Relaxed structures: Eu2SnSeTe2

The Sn and Eu atoms of Eu2SnSeTe2 were arranged in different patterns on the sites that they share. All patterns used one cell of 12 atoms with 6 of these sites, and the atoms and the lattice relaxed.

Eu2SnSeTe2 (Imm2), spin-polarized, relaxed in PBEsol (VASP):
{"group": "Imm2", "cell": {"a": 4.415, "b": 6.262, "c": 13.318}, "sites": [["Eu", "2a", 0, 0, 0.5012], ["Eu", "2a", 0, 0, 0.8456], ["Se", "2b", 0, 0.5, 0.4984], ["Sn", "2a", 0, 0, 0.156], ["Te", "2b", 0, 0.5, 0.171], ["Te", "2b", 0, 0.5, 0.8279]]}
